Relaxed structures: W2Mo5

One point defect at a time was put into W2Mo5: Mo vacancy (next to 8 W); W-on-Mo antisite (next to 8 Mo); W vacancy. The perfect cell has 35 atoms. Its lattice was held, and the atoms relaxed.

W2Mo5 (I4/mmm), relaxed in r2SCAN:
{"group": "I4/mmm", "cell": {"a": 3.156, "c": 22.09}, "sites": [["Mo", "2b", 0, 0, 0.5], ["Mo", "4e", 0, 0, 0.2144], ["Mo", "4e", 0, 0, 0.3569], ["W", "4e", 0, 0, 0.0716]]}

W2Mo5 (I4/mmm), relaxed in PBEsol:
{"group": "I4/mmm", "cell": {"a": 3.137, "c": 21.961}, "sites": [["Mo", "2b", 0, 0, 0.5], ["Mo", "4e", 0, 0, 0.2144], ["Mo", "4e", 0, 0, 0.3568], ["W", "4e", 0, 0, 0.0716]]}

A neutral Mo vacancy (next to 8 W) in W2Mo5 (I4/mmm), 35-atom cell, relaxed in r2SCAN:
{"group": "I4/m", "cell": {"a": 7.058, "c": 22.09}, "sites": [["Mo", "4e", 0, 0, 0.142], ["Mo", "4e", 0, 0, 0.2859], ["Mo", "8h", 0.1031, 0.3015, 0.5], ["Mo", "16i", 0.0983, 0.3008, 0.3576], ["Mo", "16i", 0.1001, 0.3005, 0.2146], ["W", "4e", 0, 0, 0.4285], ["W", "16i", 0.1002, 0.2971, 0.0708]]}

A neutral Mo vacancy (next to 8 W) in W2Mo5 (I4/mmm), 35-atom cell, relaxed in PBEsol:
{"group": "I4/m", "cell": {"a": 7.015, "c": 21.961}, "sites": [["Mo", "4e", 0, 0, 0.1423], ["Mo", "4e", 0, 0, 0.286], ["Mo", "8h", 0.1025, 0.3017, 0.5], ["Mo", "16i", 0.0983, 0.3009, 0.3575], ["Mo", "16i", 0.1, 0.3003, 0.2146], ["W", "4e", 0, 0, 0.4286], ["W", "16i", 0.1001, 0.2969, 0.0708]]}

A neutral W-on-Mo antisite (next to 8 Mo) in W2Mo5 (I4/mmm), 35-atom cell, relaxed in r2SCAN:
{"group": "I4", "cell": {"a": 7.058, "c": 22.09}, "sites": [["Mo", "2a", 0, 0, 0.1568], ["Mo", "2a", 0, 0, 0.3], ["Mo", "2a", 0, 0, 0.4431], ["Mo", "2a", 0, 0, 0.5856], ["Mo", "8c", 0.1, 0.3, 0.8], ["Mo", "8c", 0.1, 0.2999, 0.657], ["Mo", "8c", 0.1001, 0.3002, 0.943], ["Mo", "8c", 0.1001, 0.3002, 0.0857], ["Mo", "8c", 0.1004, 0.2999, 0.5144], ["W", "2a", 0, 0, 0.0143], ["W", "2a", 0, 0, 0.7285], ["W", "2a", 0, 0, 0.8717], ["W", "8c", 0.1, 0.3, 0.2285], ["W", "8c", 0.1, 0.2999, 0.3715]]}

A neutral W-on-Mo antisite (next to 8 Mo) in W2Mo5 (I4/mmm), 35-atom cell, relaxed in PBEsol:
{"group": "I4", "cell": {"a": 7.015, "c": 21.961}, "sites": [["Mo", "2a", 0, 0, 0.1567], ["Mo", "2a", 0, 0, 0.3], ["Mo", "2a", 0, 0, 0.4432], ["Mo", "2a", 0, 0, 0.5856], ["Mo", "8c", 0.1, 0.3, 0.8], ["Mo", "8c", 0.1, 0.2999, 0.6568], ["Mo", "8c", 0.1001, 0.3002, 0.9432], ["Mo", "8c", 0.1001, 0.3002, 0.0857], ["Mo", "8c", 0.1003, 0.2999, 0.5144], ["W", "2a", 0, 0, 0.0144], ["W", "2a", 0, 0, 0.7284], ["W", "2a", 0, 0, 0.8717], ["W", "8c", 0.0999, 0.3, 0.2284], ["W", "8c", 0.1, 0.2999, 0.3716]]}

A neutral W vacancy in W2Mo5 (I4/mmm), 35-atom cell, relaxed in r2SCAN:
{"group": "I4", "cell": {"a": 7.058, "c": 22.09}, "sites": [["Mo", "2a", 0, 0, 0.0431], ["Mo", "2a", 0, 0, 0.1867], ["Mo", "2a", 0, 0, 0.6143], ["Mo", "2a", 0, 0, 0.7569], ["Mo", "2a", 0, 0, 0.8999], ["Mo", "8c", 0.0981, 0.3009, 0.6866], ["Mo", "8c", 0.1, 0.3004, 0.114], ["Mo", "8c", 0.1001, 0.3003, 0.5435], ["Mo", "8c", 0.1006, 0.2984, 0.3996], ["Mo", "8c", 0.1006, 0.2983, 0.2572], ["W", "2a", 0, 0, 0.4704], ["W", "8c", 0.0983, 0.3009, 0.9706], ["W", "8c", 0.1026, 0.3018, 0.8286]]}

A neutral W vacancy in W2Mo5 (I4/mmm), 35-atom cell, relaxed in PBEsol:
{"group": "I4", "cell": {"a": 7.015, "c": 21.961}, "sites": [["Mo", "2a", 0, 0, 0.0432], ["Mo", "2a", 0, 0, 0.1866], ["Mo", "2a", 0, 0, 0.6145], ["Mo", "2a", 0, 0, 0.7569], ["Mo", "2a", 0, 0, 0.8997], ["Mo", "8c", 0.0983, 0.301, 0.6866], ["Mo", "8c", 0.1, 0.3003, 0.114], ["Mo", "8c", 0.1001, 0.3002, 0.5436], ["Mo", "8c", 0.1004, 0.2978, 0.2572], ["Mo", "8c", 0.1004, 0.298, 0.3994], ["W", "2a", 0, 0, 0.4705], ["W", "8c", 0.0984, 0.301, 0.9706], ["W", "8c", 0.1023, 0.3019, 0.8285]]}
